Relaxed structures: LaYAl2O6

In LaYAl2O6, one Al atom in 8 was replaced by Si, Ge or Cd. All runs used one cell of 40 atoms, in which the atoms and the lattice relaxed.

Ge substituting for Al in LaYAl2O6 (R32), 1 in 8, spin-polarized, relaxed in PBEsol:
{"group": "R3", "cell": {"a": 10.625, "c": 12.921}, "sites": [["Al", "3a", 0, 0, 0.2509], ["Al", "9b", 0.1666, 0.3338, 0.0828], ["Al", "9b", 0.1668, 0.8329, 0.5833], ["Ge", "3a", 0, 0, 0.7511], ["La", "3a", 0, 0, 0.0004], ["La", "9b", 0.0063, 0.5016, 0.9999], ["O", "9b", 0.0029, 0.7719, 0.9964], ["O", "9b", 0.0042, 0.7218, 0.4967], ["O", "9b", 0.0532, 0.8903, 0.6655], ["O", "9b", 0.0627, 0.1669, 0.1669], ["O", "9b", 0.0679, 0.3924, 0.6744], ["O", "9b", 0.1153, 0.447, 0.1697], ["O", "9b", 0.1639, 0.0397, 0.8337], ["O", "9b", 0.1684, 0.0987, 0.3315], ["Y", "3a", 0, 0, 0.5031], ["Y", "9b", 0.1705, 0.8236, 0.8308]]}
